Relaxed structures: LiAgPdO2

Superlattices of LiAgPdO2 and LiAuPdO2 were built with (001) interfaces. Each has n planes of Ag and then n of Au, and n was varied. Indices refer to the conventional cell of the ordered crystal (Imm2). Each stands free: its atoms and lattice relaxed, so the two kinds of layer share one in-plane lattice. The two pure crystals are given unstrained, in the same structure.

Li2AgAuPd2O4 (Pmm2), 2 + 2 superlattice, relaxed in PBE (VASP):
{"group": "Pmm2", "cell": {"a": 3.006, "b": 4.442, "c": 19.252}, "sites": [["Ag", "1a", 0, 0, 0.6815], ["Ag", "1d", 0.5, 0.5, 0.929], ["Au", "1a", 0, 0, 0.1858], ["Au", "1d", 0.5, 0.5, 0.4381], ["Li", "1a", 0, 0, 0.3438], ["Li", "1a", 0, 0, 0.8436], ["Li", "1d", 0.5, 0.5, 0.0929], ["Li", "1d", 0.5, 0.5, 0.5946], ["O", "1b", 0, 0.5, 0.1657], ["O", "1b", 0, 0.5, 0.3146], ["O", "1b", 0, 0.5, 0.665], ["O", "1b", 0, 0.5, 0.8126], ["O", "1c", 0.5, 0, 0.0603], ["O", "1c", 0.5, 0, 0.4178], ["O", "1c", 0.5, 0, 0.5668], ["O", "1c", 0.5, 0, 0.9128], ["Pd", "1a", 0, 0, 0.4968], ["Pd", "1a", 0, 0, 0.9907], ["Pd", "1d", 0.5, 0.5, 0.2448], ["Pd", "1d", 0.5, 0.5, 0.7427]]}
